Relaxed structures: InCrS3

One point defect at a time was put into a sheet of InCrS3: S vacancy (next to 1 Cr and 2 In); In vacancy; Cr-on-In antisite. The perfect cell has 20 atoms. Its lattice was held, and the atoms relaxed.

A sheet of InCrS3, spin-polarized, relaxed in r2SCAN+rVV10:
20
Lattice="-6.1572 -3.7219 0 6.1572 -3.7219 0 0 0 19.6885" pbc="T T F"
S -1.868 -5.583 6.577
S -1.868 -1.861 6.577
S -5.47 -3.722 7.239
S 0.687 -3.722 7.239
In -3.092 -3.722 7.59
In 3.066 -3.722 7.59
Cr -0.292 -5.583 8.431
Cr -0.292 -1.861 8.431
S -1.509 -3.722 9.599
S 4.648 -3.722 9.599
S 1.57 -5.583 10.09
S 1.57 -1.861 10.09
Cr -3.371 -3.722 11.257
Cr 2.786 -3.722 11.257
In -0.013 -5.583 12.099
In -0.013 -1.861 12.099
S -2.392 -5.583 12.45
S -2.392 -1.861 12.45
S -4.946 -3.722 13.112
S 1.211 -3.722 13.112

A sheet of InCrS3, spin-polarized, relaxed in HSE06:
20
Lattice="-6.1359 -3.7459 0 6.1359 -3.7459 0 0 0 19.6885" pbc="T T F"
S -1.821 -5.619 6.51
S -1.821 -1.873 6.51
S -5.44 -3.746 7.262
S 0.696 -3.746 7.262
In -3.054 -3.746 7.474
In 3.082 -3.746 7.474
Cr -0.305 -5.619 8.43
Cr -0.305 -1.873 8.43
S -1.569 -3.746 9.529
S 4.567 -3.746 9.529
S 1.499 -5.619 10.159
S 1.499 -1.873 10.159
Cr -3.373 -3.746 11.259
Cr 2.763 -3.746 11.259
In 0.014 -5.619 12.215
In 0.014 -1.873 12.215
S -2.372 -5.619 12.427
S -2.372 -1.873 12.427
S -4.889 -3.746 13.178
S 1.247 -3.746 13.178

A neutral S vacancy (next to 1 Cr and 2 In) in a sheet of InCrS3, 20-atom cell, spin-polarized, relaxed in r2SCAN:
19
Lattice="-6.1688 -3.7427 0 6.1688 -3.7427 0 0 0 19.6885" pbc="T T F"
S -2.009 -5.614 6.585
In 3.13 -4.106 7.326
S -5.526 -3.792 7.296
S 0.643 -3.693 7.296
In -3.039 -3.379 7.326
Cr -0.401 -5.614 8.381
Cr -0.162 -1.871 8.604
S 4.576 -3.779 9.489
S -1.593 -3.706 9.489
S 1.531 -5.614 10.103
S 1.564 -1.871 10.168
Cr 2.815 -3.768 11.225
Cr -3.354 -3.717 11.225
In 0.037 -5.614 12.152
In 0.041 -1.871 12.22
S -2.353 -5.614 12.38
S -2.357 -1.871 12.417
S 1.277 -3.757 13.156
S -4.892 -3.729 13.156

A neutral S vacancy (next to 1 Cr and 2 In) in a sheet of InCrS3, 20-atom cell, spin-polarized, relaxed in PBEsol (doubtful: this method may have relaxed the cell to another structure than the given one):
19
Lattice="-6.264 -3.6248 0 6.264 -3.6248 0 0 0 19.6885" pbc="T T F"
S -2.025 -5.437 6.835
S -5.645 -3.662 7.339
S 0.619 -3.587 7.339
In 3.126 -3.964 7.608
In -3.138 -3.285 7.608
Cr -0.334 -5.437 8.491
Cr -0.12 -1.812 8.659
S 4.832 -3.652 9.692
S -1.432 -3.597 9.692
S 1.706 -5.437 9.965
S 1.778 -1.812 9.981
Cr -3.415 -3.602 11.187
Cr 2.849 -3.647 11.187
In -0.107 -5.437 11.899
In -0.097 -1.812 11.876
S -2.49 -5.437 12.397
S -2.483 -1.812 12.422
S -5.058 -3.625 12.909
S 1.206 -3.625 12.909

A neutral S vacancy (next to 1 Cr and 2 In) in a sheet of InCrS3, 20-atom cell, spin-polarized, relaxed in r2SCAN+rVV10:
19
Lattice="-6.1572 -3.7219 0 6.1572 -3.7219 0 0 0 19.6885" pbc="T T F"
S -2.01 -5.583 6.62
S -5.514 -3.768 7.288
S 0.643 -3.676 7.288
In 3.126 -4.082 7.381
In -3.031 -3.362 7.381
Cr -0.386 -5.583 8.393
Cr -0.163 -1.861 8.598
S 4.6 -3.754 9.528
S -1.558 -3.69 9.528
S 1.551 -5.583 10.076
S 1.586 -1.861 10.134
Cr -3.352 -3.697 11.226
Cr 2.805 -3.747 11.226
In 0.016 -5.583 12.1
In 0.021 -1.861 12.157
S -2.365 -5.583 12.395
S -2.367 -1.861 12.429
S -4.906 -3.709 13.123
S 1.251 -3.735 13.123

A neutral S vacancy (next to 1 Cr and 2 In) in a sheet of InCrS3, 20-atom cell, spin-polarized, relaxed in HSE06:
19
Lattice="-6.1359 -3.7459 0 6.1359 -3.7459 0 0 0 19.6885" pbc="T T F"
S -1.985 -5.619 6.565
In 3.12 -4.103 7.299
S -5.491 -3.792 7.301
S 0.645 -3.7 7.301
In -3.016 -3.389 7.299
Cr -0.4 -5.619 8.379
Cr -0.178 -1.873 8.599
S 4.537 -3.781 9.467
S -1.599 -3.711 9.467
S 1.506 -5.619 10.127
S 1.538 -1.873 10.187
Cr 2.793 -3.771 11.224
Cr -3.343 -3.72 11.224
In 0.047 -5.619 12.188
In 0.051 -1.873 12.253
S -2.339 -5.619 12.369
S -2.341 -1.873 12.405
S 1.287 -3.759 13.17
S -4.849 -3.733 13.17

A neutral In vacancy in a sheet of InCrS3, 20-atom cell, spin-polarized, relaxed in r2SCAN (doubtful):
19
Lattice="-6.1688 -3.7427 0 6.1688 -3.7427 0 0 0 19.6885" pbc="T T F"
S -2.06 -5.755 6.963
S -2.06 -1.73 6.963
S -5.578 -3.743 7.154
S 0.677 -3.743 7.422
In -3.237 -3.743 7.838
Cr -0.347 -5.603 8.387
Cr -0.347 -1.883 8.387
S -1.356 -3.743 9.715
S 4.944 -3.743 9.79
S 1.743 -5.6 9.897
S 1.743 -1.886 9.897
Cr 2.867 -3.743 11.074
Cr -3.325 -3.743 11.201
In -0.014 -5.661 11.869
In -0.014 -1.824 11.869
S -2.393 -5.627 12.378
S -2.393 -1.859 12.378
S 1.188 -3.743 12.841
S -4.958 -3.743 12.978

A neutral In vacancy in a sheet of InCrS3, 20-atom cell, spin-polarized, relaxed in PBEsol (doubtful: this method may have relaxed the cell to another structure than the given one):
19
Lattice="-6.264 -3.6248 0 6.264 -3.6248 0 0 0 19.6885" pbc="T T F"
S -2.067 -5.628 7.14
S -2.067 -1.622 7.14
S -5.719 -3.625 7.209
S 0.668 -3.625 7.537
In -3.343 -3.625 7.863
Cr -0.341 -5.396 8.441
Cr -0.341 -1.854 8.441
S 1.86 -5.429 9.824
S -1.288 -3.625 9.828
S 1.86 -1.821 9.824
S 5.057 -3.625 9.877
Cr 2.931 -3.625 10.994
Cr -3.39 -3.625 11.097
In -0.103 -5.479 11.784
In -0.103 -1.771 11.784
S -2.502 -5.444 12.341
S -2.502 -1.806 12.341
S 1.245 -3.625 12.694
S -5.01 -3.625 12.84

A neutral In vacancy in a sheet of InCrS3, 20-atom cell, spin-polarized, relaxed in r2SCAN+rVV10 (doubtful):
19
Lattice="-6.1572 -3.7219 0 6.1572 -3.7219 0 0 0 19.6885" pbc="T T F"
S -2.074 -5.728 7
S -2.074 -1.716 7
S -5.578 -3.722 7.145
S 0.679 -3.722 7.416
In -3.251 -3.722 7.885
Cr -0.339 -5.571 8.392
Cr -0.339 -1.873 8.392
S -1.319 -3.722 9.746
S 4.951 -3.722 9.804
S 1.766 -5.57 9.872
S 1.766 -1.873 9.872
Cr 2.866 -3.722 11.071
Cr -3.314 -3.722 11.2
In -0.028 -5.631 11.832
In -0.028 -1.813 11.832
S -2.398 -5.598 12.387
S -2.398 -1.846 12.387
S 1.176 -3.722 12.813
S -4.958 -3.722 12.955

A neutral Cr-on-In antisite in a sheet of InCrS3, 20-atom cell, spin-polarized, relaxed in r2SCAN:
20
Lattice="-6.1688 -3.7427 0 6.1688 -3.7427 0 0 0 19.6885" pbc="T T F"
S -2.161 -5.861 6.969
S -2.161 -1.625 6.969
S -5.551 -3.743 7.161
S 0.742 -3.743 7.204
In -3.173 -3.743 7.621
Cr 2.849 -3.743 8.276
Cr -0.261 -5.607 8.396
Cr -0.261 -1.879 8.396
S -1.287 -3.743 9.708
S 4.853 -3.743 9.749
S 1.835 -5.532 9.863
S 1.835 -1.954 9.863
Cr -3.265 -3.743 11.161
Cr 2.892 -3.743 11.314
In -0.078 -5.569 11.793
In -0.078 -1.916 11.793
S -2.409 -5.575 12.488
S -2.409 -1.91 12.488
S -5.042 -3.743 12.751
S 1.131 -3.743 12.923

A neutral Cr-on-In antisite in a sheet of InCrS3, 20-atom cell, spin-polarized, relaxed in PBEsol (doubtful: this method may have relaxed the cell to another structure than the given one):
20
Lattice="-6.264 -3.6248 0 6.264 -3.6248 0 0 0 19.6885" pbc="T T F"
S -2.121 -5.669 7.066
S -2.121 -1.58 7.066
S -5.677 -3.625 7.206
S 0.804 -3.625 7.301
In -3.293 -3.625 7.68
Cr 2.929 -3.625 8.316
Cr -0.23 -5.421 8.472
Cr -0.23 -1.828 8.472
S 1.914 -5.357 9.799
S -1.243 -3.625 9.789
S 4.929 -3.625 9.784
S 1.914 -1.892 9.799
Cr -3.324 -3.625 11.073
Cr 2.904 -3.625 11.264
In -0.175 -5.387 11.732
In -0.175 -1.863 11.732
S -2.522 -5.392 12.444
S -2.522 -1.857 12.444
S -5.104 -3.625 12.612
S 1.157 -3.625 12.833

A neutral Cr-on-In antisite in a sheet of InCrS3, 20-atom cell, spin-polarized, relaxed in r2SCAN+rVV10:
20
Lattice="-6.1572 -3.7219 0 6.1572 -3.7219 0 0 0 19.6885" pbc="T T F"
S -2.147 -5.825 6.978
S -2.147 -1.619 6.978
S -5.54 -3.722 7.155
S 0.75 -3.722 7.205
In -3.172 -3.722 7.648
Cr 2.852 -3.722 8.282
Cr -0.25 -5.576 8.4
Cr -0.25 -1.868 8.4
S -1.269 -3.722 9.728
S 4.855 -3.722 9.761
S 1.843 -5.505 9.851
S 1.843 -1.939 9.851
Cr -3.264 -3.722 11.162
Cr 2.879 -3.722 11.314
In -0.098 -5.539 11.768
In -0.098 -1.905 11.768
S -2.419 -5.545 12.497
S -2.419 -1.899 12.497
S -5.045 -3.722 12.737
S 1.114 -3.722 12.907

A neutral Cr-on-In antisite in a sheet of InCrS3, 20-atom cell, spin-polarized, relaxed in HSE06:
20
Lattice="-6.1359 -3.7459 0 6.1359 -3.7459 0 0 0 19.6885" pbc="T T F"
S -2.167 -5.879 6.947
S -2.167 -1.613 6.947
S -5.529 -3.746 7.174
S 0.707 -3.746 7.199
In -3.149 -3.746 7.559
Cr 2.813 -3.746 8.265
Cr -0.287 -5.612 8.393
Cr -0.287 -1.88 8.393
S -1.32 -3.746 9.66
S 4.804 -3.746 9.719
S 1.795 -5.533 9.893
S 1.795 -1.958 9.893
Cr -3.242 -3.746 11.147
Cr 2.891 -3.746 11.305
In -0.03 -5.572 11.854
In -0.03 -1.92 11.854
S -2.367 -5.575 12.463
S -2.367 -1.917 12.463
S -4.974 -3.746 12.79
S 1.172 -3.746 12.965
